Relaxed structures: NiAg

Films of NiAg with (10-10) faces were cut to different thicknesses. Each has the bulk's composition, and bare surfaces. Indices refer to the conventional cell of the ordered crystal (R-3m). On the cubic axes of the simpler crystal in which Ni and Ag aren't told apart, (10-10) is of the type {211}. The in-plane lattice was held at the bulk's, and all atoms relaxed.

The (10-10) surface of NiAg (R-3m), 3.9 Å film, relaxed in PBEsol (VASP):
10
Lattice="12.9557 0 0 0 2.6899 0 0 0 16.106" pbc="T T F"
Ag 11.161 0 6.767
Ag 2.235 1.345 6.817
Ni 4.444 0 7.148
Ni 8.971 1.345 7.166
Ni 0 1.345 8.053
Ag 6.478 1.345 8.053
Ni 3.985 1.345 8.94
Ni 8.512 0 8.958
Ag 1.795 0 9.339
Ag 10.721 1.345 9.289

The (10-10) surface of NiAg (R-3m), 4.7 Å film, relaxed in PBEsol (VASP):
12
Lattice="12.9557 0 0 0 2.6899 0 0 0 16.8825" pbc="T T F"
Ni 9.183 1.345 6.497
Ag 6.653 1.345 7.02
Ag 11.265 0 7.233
Ag 2.253 1.345 7.327
Ni 4.476 0 7.511
Ni 8.6 0 8.267
Ni 0.037 1.345 8.615
Ni 4.161 1.345 9.372
Ag 6.384 0 9.555
Ag 10.328 1.345 9.65
Ag 1.984 0 9.862
Ni 12.41 0 10.385

The (10-10) surface of NiAg (R-3m), 5.4 Å film, relaxed in PBEsol (VASP):
14
Lattice="12.9557 0 0 0 2.6899 0 0 0 17.659" pbc="T T F"
Ag 2.177 1.345 6.427
Ni 8.853 1.345 6.934
Ag 11.015 0 7.256
Ni 4.291 0 7.423
Ag 6.483 1.345 7.837
Ni 0.029 1.345 8.248
Ag 2.159 0 8.83
Ni 8.637 0 8.83
Ni 4.29 1.345 9.411
Ag 10.791 1.345 9.822
Ni 0.028 0 10.236
Ag 6.259 0 10.403
Ni 8.421 1.345 10.725
Ag 2.141 1.345 11.232

The (10-10) surface of NiAg (R-3m), 6.2 Å film, relaxed in PBEsol (VASP):
16
Lattice="12.9557 0 0 0 2.6899 0 0 0 18.4355" pbc="T T F"
Ag 2.191 1.345 6.646
Ag 11.352 0 6.847
Ni 9.099 1.345 7.188
Ni 4.323 0 7.454
Ag 6.549 1.345 7.782
Ni 0.161 1.345 8.25
Ni 8.454 0 9.015
Ag 2.247 0 9.135
Ag 10.708 1.345 9.3
Ni 4.501 1.345 9.42
Ni 12.795 0 10.186
Ag 6.406 0 10.653
Ni 8.632 1.345 10.981
Ni 3.856 0 11.248
Ag 1.604 1.345 11.589
Ag 10.765 0 11.79
